Relaxed structures: HfSe2

A uniaxial stress strained a sheet of HfSe2 in its plane, at right angles to a shortest lattice vector. Positive strain is tensile. The atoms and the rest of the lattice relaxed, so that the only stress is the imposed one.

A sheet of HfSe2, +0.8% uniaxial strain in its plane, at right angles to a shortest lattice vector, relaxed in LDA (VASP):
3
Lattice="0 3.6734 0 -3.2115 -1.8367 0 0 0 16.169" pbc="T T F"
Se -1.076 1.837 6.529
Hf 0 0 8.085
Se -2.136 0 9.64

A sheet of HfSe2, +1.6% uniaxial strain in its plane, at right angles to a shortest lattice vector, relaxed in LDA (VASP):
3
Lattice="0 3.6683 0 -3.237 -1.8341 0 0 0 16.169" pbc="T T F"
Se -1.089 1.834 6.535
Hf 0 0 8.085
Se -2.148 0 9.634

A sheet of HfSe2, +2.4% uniaxial strain in its plane, at right angles to a shortest lattice vector, relaxed in LDA (VASP):
3
Lattice="0 3.6636 0 -3.2625 -1.8318 0 0 0 16.169" pbc="T T F"
Se -1.102 1.832 6.54
Hf 0 0 8.085
Se -2.161 0 9.629

A sheet of HfSe2, +2.4% uniaxial strain in its plane, at right angles to a shortest lattice vector, other dimensions held, relaxed in LDA (VASP):
3
Lattice="0 3.6789 0 -3.2625 -1.8395 0 0 0 16.169" pbc="T T F"
Se -1.1 1.839 6.544
Hf 0 0 8.085
Se -2.163 0 9.625
